Relaxed structures: Al5GaN6

Films of Al5GaN6 with (10-10) faces were cut to different thicknesses. Each has the bulk's composition, and bare surfaces. Indices refer to the conventional cell of the ordered crystal (P31m). On the hexagonal axes of the simpler crystal in which Al and Ga aren't told apart, (10-10) is of the type {11-20}. The in-plane lattice was held at the bulk's, and all atoms relaxed.

The (10-10) surface of Al5GaN6 (P31m), 4.7 Å film, relaxed in r2SCAN:
12
Lattice="5.4005 0 0 0 5.0193 0 0 0 16.1967" pbc="T T F"
N 1.806 4.346 6.494
N 3.609 1.839 6.563
Al 3.434 0.068 6.692
Al 1.974 2.577 6.692
N 0.91 1.918 8.098
Al 4.511 2.457 8.098
N 4.452 4.363 8.098
Ga 0.885 4.972 8.098
Al 3.434 0.068 9.504
Al 1.974 2.577 9.504
N 3.609 1.839 9.634
N 1.806 4.346 9.703

The (10-10) surface of Al5GaN6 (P31m), 9.4 Å film, relaxed in r2SCAN:
24
Lattice="5.4005 0 0 0 5.0193 0 0 0 20.8819" pbc="T T F"
N 1.812 4.352 6.496
N 3.591 1.844 6.581
Al 3.427 0.079 6.728
Al 1.969 2.592 6.733
Ga 0.886 4.994 8.045
N 0.902 1.933 8.1
Al 4.505 2.478 8.059
N 4.456 4.375 8.088
N 3.615 1.879 9.658
Al 1.817 2.484 9.688
N 1.821 4.384 9.692
Al 3.602 4.997 9.677
N 0.914 1.879 11.224
Al 4.517 2.484 11.194
N 4.521 4.384 11.19
Al 0.901 4.997 11.205
N 3.602 1.933 12.782
Al 1.805 2.478 12.823
N 1.756 4.375 12.794
Ga 3.587 4.994 12.837
Al 4.67 2.592 14.149
Al 0.727 0.079 14.154
N 0.89 1.844 14.301
N 4.512 4.352 14.385

The (10-10) surface of Al5GaN6 (P31m), 14.1 Å film, relaxed in r2SCAN:
36
Lattice="5.4005 0 0 0 5.0193 0 0 0 25.5672" pbc="T T F"
N 1.809 4.355 6.5
N 3.588 1.847 6.587
Al 3.425 0.081 6.73
Al 1.966 2.595 6.738
Ga 0.885 4.997 8.05
N 0.899 1.936 8.105
Al 4.502 2.481 8.065
N 4.454 4.378 8.09
N 3.612 1.884 9.666
Al 1.814 2.488 9.69
N 1.819 4.388 9.696
Al 3.6 5.002 9.675
N 0.905 1.88 11.227
Al 4.512 2.488 11.213
N 4.527 4.385 11.185
Al 0.905 4.999 11.219
N 3.606 1.946 12.784
Al 1.795 2.489 12.784
N 1.758 4.386 12.784
Ga 3.604 5.003 12.784
N 0.905 1.88 14.34
Al 0.905 4.999 14.348
Al 4.512 2.488 14.354
N 4.527 4.385 14.382
N 3.612 1.884 15.901
Al 1.814 2.488 15.877
N 1.819 4.388 15.872
Al 3.6 5.002 15.893
N 0.899 1.936 17.462
Al 4.502 2.481 17.502
N 4.454 4.378 17.477
Ga 0.885 4.997 17.518
Al 3.425 0.081 18.837
Al 1.966 2.595 18.829
N 3.588 1.847 18.981
N 1.809 4.355 19.068
